Relaxed structures: RbAlS2

In RbAlS2, a fraction x of the Rb atoms was replaced by K. Every composition used one cell of 8 atoms with 2 of these sites, and the atoms and the lattice relaxed.

RbAlS2 (Ama2), relaxed in WC (GPAW):
{"group": "Ama2", "cell": {"a": 5.797, "b": 12.205, "c": 7.076}, "sites": [["Al", "4a", 0, 0, 0.3943], ["Rb", "4b", 0.25, 0.1822, 0.0055], ["S", "4b", 0.25, 0.1073, 0.5532], ["S", "4b", 0.25, 0.4034, 0.7132]]}

RbAlS2 (Ama2), relaxed in SG4 (VASP):
{"group": "Ama2", "cell": {"a": 5.777, "b": 12.242, "c": 7.117}, "sites": [["Al", "4a", 0, 0, 0.394], ["Rb", "4b", 0.25, 0.1818, 0.006], ["S", "4b", 0.25, 0.1065, 0.5522], ["S", "4b", 0.25, 0.4039, 0.7141]]}

RbAlS2 (Ama2), relaxed in LDA (CP2K):
{"group": "Ama2", "cell": {"a": 5.716, "b": 11.939, "c": 6.816}, "sites": [["Al", "4a", 0, 0, 0.6066], ["Rb", "4b", 0.25, 0.3132, 0.4871], ["S", "4b", 0.25, 0.097, 0.7939], ["S", "4b", 0.25, 0.3892, 0.9462]]}

KRbAl2S4 (Pm), relaxed in PBEsol (our DFT code):
{"group": "Pm", "cell": {"a": 6.851, "b": 5.78, "c": 6.899, "beta": 118.52}, "sites": [["Al", "2c", 0.6042, 0.2504, 0.9955], ["K", "1a", 0.8244, 0, 0.6477], ["Rb", "1b", 0.1729, 0.5, 0.3826], ["S", "1a", 0.3407, 0, 0.7696], ["S", "1a", 0.8804, 0, 0.1984], ["S", "1b", 0.5329, 0.5, 0.2024], ["S", "1b", 0.7079, 0.5, 0.8083]]}

KRbAl2S4 (Pm), relaxed in WC (GPAW):
{"group": "Pm", "cell": {"a": 6.911, "b": 5.788, "c": 6.92, "beta": 118.79}, "sites": [["Al", "2c", 0.6036, 0.2504, 0.9956], ["K", "1a", 0.8277, 0, 0.6498], ["Rb", "1b", 0.1741, 0.5, 0.3793], ["S", "1a", 0.3405, 0, 0.7706], ["S", "1a", 0.879, 0, 0.1987], ["S", "1b", 0.5339, 0.5, 0.2024], ["S", "1b", 0.7052, 0.5, 0.8079]]}

KRbAl2S4 (Pm), relaxed in SG4 (VASP):
{"group": "Pm", "cell": {"a": 6.947, "b": 5.768, "c": 6.956, "beta": 118.93}, "sites": [["Al", "2c", 0.9955, 0.2496, 0.6038], ["K", "1b", 0.6519, 0.5, 0.8276], ["Rb", "1a", 0.3778, 0, 0.1739], ["S", "1a", 0.2005, 0, 0.5339], ["S", "1a", 0.8092, 0, 0.7049], ["S", "1b", 0.1979, 0.5, 0.8775], ["S", "1b", 0.7717, 0.5, 0.3423]]}

KRbAl2S4 (Pm), relaxed in LDA (CP2K):
{"group": "Pm", "cell": {"a": 6.581, "b": 5.713, "c": 6.723, "beta": 117.73}, "sites": [["Al", "2c", 0.6054, 0.2505, 0.9953], ["K", "1a", 0.8131, 0, 0.6388], ["Rb", "1b", 0.168, 0.5, 0.3935], ["S", "1a", 0.3379, 0, 0.7644], ["S", "1a", 0.8877, 0, 0.1979], ["S", "1b", 0.5355, 0.5, 0.2093], ["S", "1b", 0.7145, 0.5, 0.8054]]}

KAlS2 (Ama2), unstable to distortion according to a learned potential, relaxed in PBEsol (our DFT code):
{"group": "Ama2", "cell": {"a": 5.762, "b": 12.07, "c": 6.683}, "sites": [["Al", "4a", 0, 0, 0.6063], ["K", "4b", 0.25, 0.3149, 0.4895], ["S", "4b", 0.25, 0.0986, 0.7969], ["S", "4b", 0.25, 0.3901, 0.9411]]}

KAlS2 (Ama2), unstable to distortion according to a learned potential, relaxed in r2SCAN (our DFT code):
{"group": "Ama2", "cell": {"a": 5.777, "b": 12.285, "c": 6.627}, "sites": [["Al", "4a", 0, 0, 0.6083], ["K", "4b", 0.25, 0.3099, 0.4851], ["S", "4b", 0.25, 0.0965, 0.799], ["S", "4b", 0.25, 0.3929, 0.9414]]}

KAlS2 (Ama2), unstable to distortion according to a learned potential, relaxed in WC (GPAW):
{"group": "Ama2", "cell": {"a": 5.772, "b": 12.069, "c": 6.754}, "sites": [["Al", "4a", 0, 0, 0.6055], ["K", "4b", 0.25, 0.3166, 0.4927], ["S", "4b", 0.25, 0.0987, 0.7943], ["S", "4b", 0.25, 0.3905, 0.9412]]}

KAlS2 (Ama2), unstable to distortion according to a learned potential, relaxed in SG4 (VASP):
{"group": "Ama2", "cell": {"a": 5.751, "b": 12.088, "c": 6.806}, "sites": [["Al", "4a", 0, 0, 0.6057], ["K", "4b", 0.25, 0.3179, 0.4927], ["S", "4b", 0.25, 0.0982, 0.7931], ["S", "4b", 0.25, 0.3912, 0.9423]]}

KAlS2 (Ama2), unstable to distortion according to a learned potential, relaxed in LDA (CP2K):
{"group": "Ama2", "cell": {"a": 5.697, "b": 11.941, "c": 6.275}, "sites": [["Al", "4a", 0, 0, 0.6098], ["K", "4b", 0.25, 0.3046, 0.4742], ["S", "4b", 0.25, 0.0989, 0.81], ["S", "4b", 0.25, 0.3875, 0.9398]]}
